Relaxed structures: InGaP2

Hydrostatic pressure was applied to InGaP2. The atoms and the lattice relaxed at each pressure.

InGaP2 (Cmmm), relaxed in PBEsol+D3 (GPAW):
{"group": "Cmmm", "cell": {"a": 9.542, "b": 9.978, "c": 3.995}, "sites": [["Ga", "4h", 0.1736, 0.5, 0.5], ["In", "4i", 0, 0.179, 0], ["P", "4g", 0.1917, 0, 0], ["P", "4j", 0, 0.3274, 0.5]]}

InGaP2 (Cmmm), relaxed in N12 (VASP):
{"group": "Cmmm", "cell": {"a": 9.504, "b": 9.943, "c": 3.973}, "sites": [["Ga", "4h", 0.1719, 0.5, 0.5], ["In", "4i", 0, 0.1783, 0], ["P", "4g", 0.1933, 0, 0], ["P", "4j", 0, 0.3284, 0.5]]}

InGaP2 (Cmmm), relaxed in r2SCAN+D3(BJ) (our DFT code):
{"group": "Cmmm", "cell": {"a": 9.544, "b": 10.011, "c": 3.993}, "sites": [["Ga", "4h", 0.1731, 0.5, 0.5], ["In", "4i", 0, 0.1791, 0], ["P", "4g", 0.1936, 0, 0], ["P", "4j", 0, 0.3291, 0.5]]}

InGaP2 (Cmmm), at 1.5 GPa, relaxed in r2SCAN (our DFT code):
{"group": "Cmmm", "cell": {"a": 9.516, "b": 9.989, "c": 3.986}, "sites": [["Ga", "4h", 0.1732, 0.5, 0.5], ["In", "4i", 0, 0.1791, 0], ["P", "4g", 0.1938, 0, 0], ["P", "4j", 0, 0.329, 0.5]]}

InGaP2 (Cmmm), at 1.5 GPa, relaxed in PBEsol (our DFT code):
{"group": "Cmmm", "cell": {"a": 9.484, "b": 9.954, "c": 3.97}, "sites": [["Ga", "4h", 0.1739, 0.5, 0.5], ["In", "4i", 0, 0.1794, 0], ["P", "4g", 0.1928, 0, 0], ["P", "4j", 0, 0.3294, 0.5]]}

InGaP2 (Cmmm), at 1.5 GPa, relaxed in PBEsol+D3 (GPAW):
{"group": "Cmmm", "cell": {"a": 9.46, "b": 9.912, "c": 3.976}, "sites": [["Ga", "4h", 0.1737, 0.5, 0.5], ["In", "4i", 0, 0.179, 0], ["P", "4g", 0.1921, 0, 0], ["P", "4j", 0, 0.3269, 0.5]]}

InGaP2 (Cmmm), at 1.5 GPa, relaxed in N12 (VASP):
{"group": "Cmmm", "cell": {"a": 9.426, "b": 9.879, "c": 3.953}, "sites": [["Ga", "4h", 0.172, 0.5, 0.5], ["In", "4i", 0, 0.1782, 0], ["P", "4g", 0.1938, 0, 0], ["P", "4j", 0, 0.328, 0.5]]}

InGaP2 (Cmmm), at 1.5 GPa, relaxed in r2SCAN+D3(BJ) (our DFT code):
{"group": "Cmmm", "cell": {"a": 9.464, "b": 9.946, "c": 3.973}, "sites": [["Ga", "4h", 0.1732, 0.5, 0.5], ["In", "4i", 0, 0.1791, 0], ["P", "4g", 0.1941, 0, 0], ["P", "4j", 0, 0.3287, 0.5]]}

InGaP2 (Cmmm), at 1.5 GPa, relaxed in LDA (CP2K):
{"group": "Cmmm", "cell": {"a": 9.422, "b": 9.896, "c": 3.946}, "sites": [["Ga", "4h", 0.1742, 0.5, 0.5], ["In", "4i", 0, 0.1797, 0], ["P", "4g", 0.1926, 0, 0], ["P", "4j", 0, 0.3297, 0.5]]}

InGaP2 (Cmmm), at 3 GPa, relaxed in r2SCAN (our DFT code):
{"group": "Cmmm", "cell": {"a": 9.44, "b": 9.928, "c": 3.967}, "sites": [["Ga", "4h", 0.1733, 0.5, 0.5], ["In", "4i", 0, 0.1791, 0], ["P", "4g", 0.1942, 0, 0], ["P", "4j", 0, 0.3286, 0.5]]}

InGaP2 (Cmmm), at 3 GPa, relaxed in PBEsol (our DFT code):
{"group": "Cmmm", "cell": {"a": 9.405, "b": 9.892, "c": 3.952}, "sites": [["Ga", "4h", 0.174, 0.5, 0.5], ["In", "4i", 0, 0.1794, 0], ["P", "4g", 0.1932, 0, 0], ["P", "4j", 0, 0.329, 0.5]]}

InGaP2 (Cmmm), at 3 GPa, relaxed in PBEsol+D3 (GPAW):
{"group": "Cmmm", "cell": {"a": 9.382, "b": 9.852, "c": 3.96}, "sites": [["Ga", "4h", 0.1737, 0.5, 0.5], ["In", "4i", 0, 0.179, 0], ["P", "4g", 0.1926, 0, 0], ["P", "4j", 0, 0.3264, 0.5]]}

InGaP2 (Cmmm), at 3 GPa, relaxed in N12 (VASP):
{"group": "Cmmm", "cell": {"a": 9.355, "b": 9.82, "c": 3.935}, "sites": [["Ga", "4h", 0.1722, 0.5, 0.5], ["In", "4i", 0, 0.1782, 0], ["P", "4g", 0.1942, 0, 0], ["P", "4j", 0, 0.3276, 0.5]]}

InGaP2 (Cmmm), at 3 GPa, relaxed in r2SCAN+D3(BJ) (our DFT code):
{"group": "Cmmm", "cell": {"a": 9.39, "b": 9.887, "c": 3.955}, "sites": [["Ga", "4h", 0.1733, 0.5, 0.5], ["In", "4i", 0, 0.1791, 0], ["P", "4g", 0.1945, 0, 0], ["P", "4j", 0, 0.3283, 0.5]]}

InGaP2 (Cmmm), at 3 GPa, relaxed in LDA (CP2K):
{"group": "Cmmm", "cell": {"a": 9.347, "b": 9.838, "c": 3.928}, "sites": [["Ga", "4h", 0.1743, 0.5, 0.5], ["In", "4i", 0, 0.1797, 0], ["P", "4g", 0.193, 0, 0], ["P", "4j", 0, 0.3293, 0.5]]}

InGaP2 (Cmmm), at 6 GPa, relaxed in r2SCAN (our DFT code):
{"group": "Cmmm", "cell": {"a": 9.3, "b": 9.82, "c": 3.936}, "sites": [["Ga", "4h", 0.1734, 0.5, 0.5], ["In", "4i", 0, 0.1791, 0], ["P", "4g", 0.195, 0, 0], ["P", "4j", 0, 0.3278, 0.5]]}

InGaP2 (Cmmm), at 6 GPa, relaxed in PBEsol (our DFT code):
{"group": "Cmmm", "cell": {"a": 9.257, "b": 9.783, "c": 3.921}, "sites": [["Ga", "4h", 0.1742, 0.5, 0.5], ["In", "4i", 0, 0.1795, 0], ["P", "4g", 0.1941, 0, 0], ["P", "4j", 0, 0.3281, 0.5]]}

InGaP2 (Cmmm), at 6 GPa, relaxed in PBEsol+D3 (GPAW):
{"group": "Cmmm", "cell": {"a": 9.235, "b": 9.748, "c": 3.933}, "sites": [["Ga", "4h", 0.1738, 0.5, 0.5], ["In", "4i", 0, 0.1791, 0], ["P", "4g", 0.1935, 0, 0], ["P", "4j", 0, 0.3252, 0.5]]}

InGaP2 (Cmmm), at 6 GPa, relaxed in N12 (VASP):
{"group": "Cmmm", "cell": {"a": 9.223, "b": 9.714, "c": 3.905}, "sites": [["Ga", "4h", 0.1727, 0.5, 0.5], ["In", "4i", 0, 0.1783, 0], ["P", "4g", 0.1949, 0, 0], ["P", "4j", 0, 0.327, 0.5]]}

InGaP2 (Cmmm), at 6 GPa, relaxed in r2SCAN+D3(BJ) (our DFT code):
{"group": "Cmmm", "cell": {"a": 9.25, "b": 9.782, "c": 3.926}, "sites": [["Ga", "4h", 0.1735, 0.5, 0.5], ["In", "4i", 0, 0.1791, 0], ["P", "4g", 0.1954, 0, 0], ["P", "4j", 0, 0.3274, 0.5]]}

InGaP2 (Cmmm), at 6 GPa, relaxed in LDA (CP2K):
{"group": "Cmmm", "cell": {"a": 9.208, "b": 9.734, "c": 3.899}, "sites": [["Ga", "4h", 0.1745, 0.5, 0.5], ["In", "4i", 0, 0.1797, 0], ["P", "4g", 0.1938, 0, 0], ["P", "4j", 0, 0.3285, 0.5]]}
